Computed properties of Mo4SnPb3O16 (R3)

Mo4SnPb3O16 was derived from WSnO4 (P213) by replacing W by Mo, then replacing 75% of the Sn by Pb in an ordered pattern.

How was it computed?
Structure relaxed by HSE06 in a DFT program. Relaxed separately: r2SCAN and the machine-learned potential PET-OMAD-S.

Computing times, on virtual CPUs of a shared Intel Xeon server
Method | k-points | One run
HSE06 | 2×2×2 | 77 s on 2 CPUs
r2SCAN | 3×3×3 | 92 s on 1 CPU
r2SCAN (second run) | 3×3×3 | 1.7 min on 1 CPU
DD-RSH-CAM | 2×2×2 | 1.9 min on 2 CPUs
PET-OMAD-S | n/a | under 1 s on 1 CPU
One run is the wall time to compute the 24-atom cell from scratch, at fixed geometry with those k-points, plus any analysis of its bands, orbitals and charges, which differs between methods. One run of DD-RSH-CAM leaves out the run for its permittivity. Semilocal runs correct the energies, forces and stresses of HSE06 for a coarse k-mesh, and a single run's time leaves them out.

Spin-orbit coupling is left out of the properties listed below, though the crystal holds Pb. The HSE06 k-mesh is coarse, which can put its gap about 0.05 eV off.

What does the calculation predict?
Property | Method and value
Band gap (eV) | HSE06 gives 4.43, r2SCAN gives 3.41
Formation energy (eV/atom) | HSE06 gives −1.765, r2SCAN gives −1.937
Volume per atom (Å³) | HSE06 gives 17.56, r2SCAN gives 16.42, PET-OMAD-S gives 16.30
Bulk modulus (GPa) | PET-OMAD-S gives 24
Shear modulus (GPa) | PET-OMAD-S gives 15
Debye temperature from elasticity (K) | PET-OMAD-S gives 208

What is known of its stability?
At 0 K, HSE06 finds no imaginary vibration at the zone centre.

Where are the atoms?
data_Mo4SnPb3O16
_symmetry_space_group_name_H-M 'R3'
_symmetry_Int_Tables_number 146
_cell_length_a 10.684
_cell_length_b 10.684
_cell_length_c 12.79
_cell_angle_alpha 90
_cell_angle_beta 90
_cell_angle_gamma 120
loop_
_atom_site_label
_atom_site_fract_x
_atom_site_fract_y
_atom_site_fract_z
O1 0 0 0.8063
O2 0.1331 0.3617 0.0506
O3 0.1085 0.1829 0.2242
O4 0.0064 0.1594 0.6268
O5 0.0041 0.6109 0.1445
O6 0.2079 0.1417 0.024
Sn1 0 0 0.328
Pb1 0.44 0.0543 0.218
Mo1 0 0 0.6695
Mo2 0.2105 0.2699 0.1106

Sn has 3 O at 2.16 Å; Mo has 4 O at 1.74 to 1.77 Å; Pb has 3 O at 2.32 to 2.36 Å.